Crystal record: InAuS (Pma2)

InAuS was built from InCuO (Pma2; itself made from Cu2O by substitution) by replacing O by S, then replacing Cu by Au.

Structure relaxed by rVV10 in our DFT code. Relaxed separately: r2SCAN+rVV10 (VASP).

Computing times, on virtual CPUs of a shared Intel Xeon (Granite Rapids) server
Method | k-points | One run
rVV10 (our DFT code) | 4×7×3 | 3 min on 1 CPU
r2SCAN+rVV10 (VASP) | 4×7×3 | not given
One run is the wall time to compute the 12-atom cell from scratch, at fixed geometry with those k-points, plus any analysis of its bands, orbitals and charges, which differs between methods.

A machine-learned potential finds that this structure, once disturbed, distorts and gains at least 85 meV per atom. Relaxed with rVV10 (VASP) in place of rVV10 (our DFT code), this cell has proportions that differ by 2%, so its geometry is uncertain. The density of states is a broadened average over interpolated bands, and can be 20% or more from the value at the Fermi level itself. The formation energy's elemental references include the S8 molecule. The geometry comes from the rVV10 functional, which tends to make lattice constants too large, by up to about 3%.

data_InAuS
_symmetry_space_group_name_H-M 'Pma2'
_symmetry_Int_Tables_number 28
_cell_length_a 7.133
_cell_length_b 4.562
_cell_length_c 10.178
_cell_angle_alpha 90
_cell_angle_beta 90
_cell_angle_gamma 90
loop_
_atom_site_label
_atom_site_fract_x
_atom_site_fract_y
_atom_site_fract_z
S1 0.25 0.7063 0.4339
S2 0.25 0.3284 0.0136
Au1 0.25 0.5883 0.2135
Au2 0 0 0.0228
In1 0 0 0.5677
In2 0.25 0.4389 0.7484

Method | Formation energy (eV/atom) | Volume per atom (Å³) | Density of states within 0.4 eV of E_F (states/eV per atom)
rVV10 | −0.141 | 27.60 | 0.15
r2SCAN+rVV10 | n/a | 25.17 | 0.19

It has no band gap in rVV10, and the states at the Fermi level are mainly In p, S p and In s.